Computed properties of BaSc2ZnSe5 (I4/mcm)

This crystal was modelled from BaLa2ZnS5 (I4/mcm) by replacing S by Se, then replacing La by Sc.

Method
HSE06: hybrid DFT, gave the structure
r2SCAN: meta-GGA DFT, relaxed for itself
PET-MAD-S 1.6: machine-learned potential, relaxed for itself
HISS: hybrid DFT, at the HSE06 geometry

Computing times, on virtual CPUs of a shared Intel Xeon server
Method | k-points | One run
HSE06 | 4×4×4 | 2 min on 8 CPUs
r2SCAN | 4×4×4 | 2 min on 2 CPUs
HISS | 2×2×2 | 67 s on 2 CPUs
PET-MAD-S 1.6 | n/a | 3.8 s on 1 CPU
One run is the wall time to compute the 18-atom cell from scratch, at fixed geometry with those k-points, plus any analysis of its bands, orbitals and charges, which differs between methods.

HISS is a doubly range-separated hybrid on PBE, with exact exchange only at middle range.

Structure
Tetragonal, I4/mcm (No. 140), with a = 7.775 Å, c = 13.870 Å
Se 4c (0, 0, 0), 16l (0.149, 0.351, 0.1232)
Zn 4b (0, 1/2, 1/4)
Ba 4a (0, 0, 1/4)
Sc 8h (0.347, 0.153, 0)

Stability
At 0 K, PBEsol in a DFT program finds no imaginary vibration at the zone centre.

Properties
Property | Method and value
Band gap (eV) | HSE06 gives 0.77, r2SCAN gives 0.31, HISS gives 1.10
Formation energy (eV/atom) | HSE06 gives −1.610, r2SCAN gives −1.646, PET-MAD-S 1.6 gives −1.667
Volume per atom (Å³) | HSE06 gives 23.29, r2SCAN gives 23.38, PET-MAD-S 1.6 gives 23.18
Bulk modulus (GPa) | PET-MAD-S 1.6 gives 64
Harmonic-mean hole mass (m_e) | r2SCAN gives 0.56
Shear modulus (GPa) | PET-MAD-S 1.6 gives 31
Debye temperature from elasticity (K) | PET-MAD-S 1.6 gives 279
Highest TO phonon at Γ (cm⁻¹) | PET-MAD-S 1.6 gives 283

In HSE06 the gap is direct. PBEsol in a DFT program disagrees on the band gap, giving 0.00 eV.